Cs2LaRuO6 (Fm-3m)

Cs2LaRuO6 was derived from K2LaRuO6 (Fm-3m) by replacing K by Cs.

VASP relaxed the cell in r2SCAN, with PBE PAW potentials (O, Ru_pv, Cs_sv, La), a 520 eV cutoff, Gaussian smearing of 0.1 eV. A copy was also relaxed with PBEsol (VASP) and the machine-learned potential MACE-MPA-0.

Computing times, on virtual CPUs of a shared Intel Xeon server
Method | k-points | One run
r2SCAN (VASP) | 6×6×6 | not given
r2SCAN (GPAW) | 6×6×6 | 2.9 min on 8 CPUs
PBEsol (VASP) | 6×6×6 | not given
SCAN (VASP) | 6×6×6 | not given
MACE-MPA-0 | n/a | under 1 s on 1 CPU
PBEsol+DMFT (w2dynamics) | 10×10×10 | not given
One run is the wall time to compute the 10-atom cell from scratch, at fixed geometry with those k-points, plus any analysis of its bands, orbitals and charges, which differs between methods. DMFT's k-points and times are for primitive cells, which can have fewer atoms, and one run covers its bands and all the iterations of its loop.

The density of states is a broadened average over interpolated bands, and can be 20% or more from the value at the Fermi level itself.

The crystal is cubic (Fm-3m). Its primitive cell in POSCAR format:
Cs2LaRuO6
1.0
0 4.3345 4.3345
4.3345 0 4.3345
4.3345 4.3345 0
O Cs Ru La
6 2 1 1
Direct
0.7188 0.2812 0.2812
0.2812 0.7188 0.7188
0.2812 0.7188 0.2812
0.7188 0.2812 0.7188
0.2812 0.2812 0.7188
0.7188 0.7188 0.2812
0.25 0.25 0.25
0.75 0.75 0.75
0.5 0.5 0.5
0 0 0

Property | Method and value
Formation energy (eV/atom) | r2SCAN gives −1.890, PBEsol gives −1.814, MACE-MPA-0 gives −1.823
Volume per atom (Å³) | r2SCAN gives 16.29, PBEsol gives 15.89, MACE-MPA-0 gives 16.68
Bulk modulus (GPa) | PBEsol gives 113, MACE-MPA-0 gives 90
Density of states at E_F (states/eV per atom) | r2SCAN gives 0.60, PBEsol gives 0.54
Shear modulus (GPa) | PBEsol gives 50, MACE-MPA-0 gives 37

It has no band gap in r2SCAN, and the states at the Fermi level are mainly Ru d and O p. The hybrid HSE06 in the program VASP has no result, as it failed a test of convergence. The hybrid HSE12 in the program VASP has no result, as it failed a test of convergence. Dynamical mean-field theory (PBEsol+DMFT in w2dynamics; U = 4.8 eV and J = 0.62 eV on Ru d; a static U of 8 eV on O p; no 4f states) describes the paramagnet at 600 K. Such results depend on U and J, and some true Mott insulators stay metals. The paramagnet is a Fermi liquid. It has a mass enhancement of 1.3 and no large unscreened d moment.

At 0 K, PBEsol finds no imaginary vibration at the zone centre.